Relaxed structures: Sr2PtAgAs2

One point defect at a time was put into Sr2PtAgAs2: Ag-on-As antisite (next to 3 Ag); Pt-on-Ag antisite; Pt vacancy. The perfect cell has 24 atoms. Its lattice was held, and the atoms relaxed.

A neutral Ag-on-As antisite (next to 3 Ag) in Sr2PtAgAs2 (P-6m2), 24-atom cell, relaxed in PBEsol (GPAW):
{"group": "P-6m2", "cell": {"a": 8.681, "c": 8.725}, "sites": [["Ag", "1b", 0, 0, 0.5], ["Ag", "1f", "2/3", "1/3", 0.5], ["Ag", "3k", 0.1758, 0.3517, 0.5], ["As", "1e", "2/3", "1/3", 0], ["As", "3j", 0.1661, 0.3323, 0], ["As", "3k", 0.5032, 0.0064, 0.5], ["Pt", "1a", 0, 0, 0], ["Pt", "3j", 0.0006, 0.5003, 0], ["Sr", "2h", "1/3", "2/3", 0.2356], ["Sr", "6n", 0.34, 0.17, 0.2392]]}

A neutral Pt-on-Ag antisite in Sr2PtAgAs2 (P-6m2), 24-atom cell, relaxed in PBEsol (GPAW):
{"group": "P-6m2", "cell": {"a": 8.681, "c": 8.725}, "sites": [["Ag", "3k", 0.5006, 0.0012, 0.5], ["As", "1a", 0, 0, 0], ["As", "1d", "1/3", "2/3", 0.5], ["As", "3j", 0.001, 0.5005, 0], ["As", "3k", 0.3257, 0.1628, 0.5], ["Pt", "1b", 0, 0, 0.5], ["Pt", "1c", "1/3", "2/3", 0], ["Pt", "3j", 0.3337, 0.1669, 0], ["Sr", "2i", "2/3", "1/3", 0.2404], ["Sr", "6n", 0.1642, 0.3283, 0.2438]]}

A neutral Pt vacancy in Sr2PtAgAs2 (P-6m2), 24-atom cell, relaxed in PBEsol (GPAW):
{"group": "P-6m2", "cell": {"a": 8.681, "c": 8.725}, "sites": [["Ag", "1d", "1/3", "2/3", 0.5], ["Ag", "3k", 0.3334, 0.1667, 0.5], ["As", "1c", "1/3", "2/3", 0], ["As", "1f", "2/3", "1/3", 0.5], ["As", "3j", 0.3215, 0.1608, 0], ["As", "3k", 0.1671, 0.3342, 0.5], ["Pt", "3j", 0.1681, 0.3362, 0], ["Sr", "2g", 0, 0, 0.2442], ["Sr", "6n", 0.5001, 0.0002, 0.2404]]}
